Relaxed structures: GaVCGe

In GaVCGe, every V atom was replaced by Nb or Ta. Each began in the structure of GaVCGe, and the atoms and the lattice relaxed within its symmetry.

GaVCGe (P3m1), spin-polarized, unstable to distortion according to a learned potential, relaxed in PBEsol (VASP) (doubtful):
{"group": "P3m1", "cell": {"a": 3.186, "c": 13.776}, "sites": [["C", "1a", 0, 0, 0.7806], ["C", "1b", "1/3", "2/3", 0.9789], ["Ga", "1a", 0, 0, 0.9252], ["Ga", "1b", "1/3", "2/3", 0.7365], ["Ge", "1b", "1/3", "2/3", 0.5523], ["Ge", "1c", "2/3", "1/3", 0.2479], ["V", "1b", "1/3", "2/3", 0.1067], ["V", "1c", "2/3", "1/3", 0.4239]]}

GaNbCGe (P3m1), unstable to distortion according to a learned potential, relaxed in PBEsol (VASP):
{"group": "P3m1", "cell": {"a": 3.184, "c": 14.495}, "sites": [["C", "1a", 0, 0, 0.7823], ["C", "1b", "1/3", "2/3", 0.97], ["Ga", "1a", 0, 0, 0.9199], ["Ga", "1b", "1/3", "2/3", 0.7399], ["Ge", "1b", "1/3", "2/3", 0.5654], ["Ge", "1c", "2/3", "1/3", 0.2493], ["Nb", "1b", "1/3", "2/3", 0.1003], ["Nb", "1c", "2/3", "1/3", 0.4248]]}

GaTaCGe (P3m1), unstable to distortion according to a learned potential, relaxed in PBEsol (VASP) (doubtful):
{"group": "P3m1", "cell": {"a": 3.148, "c": 14.734}, "sites": [["C", "1a", 0, 0, 0.7838], ["C", "1b", "1/3", "2/3", 0.972], ["Ga", "1a", 0, 0, 0.919], ["Ga", "1b", "1/3", "2/3", 0.7386], ["Ge", "1b", "1/3", "2/3", 0.5648], ["Ge", "1c", "2/3", "1/3", 0.2496], ["Ta", "1b", "1/3", "2/3", 0.1013], ["Ta", "1c", "2/3", "1/3", 0.4229]]}

GaTaCGe (P3m1), held on the lattice of GaVCGe, relaxed in PBEsol (VASP):
{"group": "P3m1", "cell": {"a": 3.186, "c": 13.776}, "sites": [["C", "1a", 0, 0, 0.7783], ["C", "1b", "1/3", "2/3", 0.9651], ["Ga", "1a", 0, 0, 0.9214], ["Ga", "1b", "1/3", "2/3", 0.7406], ["Ge", "1b", "1/3", "2/3", 0.5668], ["Ge", "1c", "2/3", "1/3", 0.2494], ["Ta", "1b", "1/3", "2/3", 0.1025], ["Ta", "1c", "2/3", "1/3", 0.4278]]}
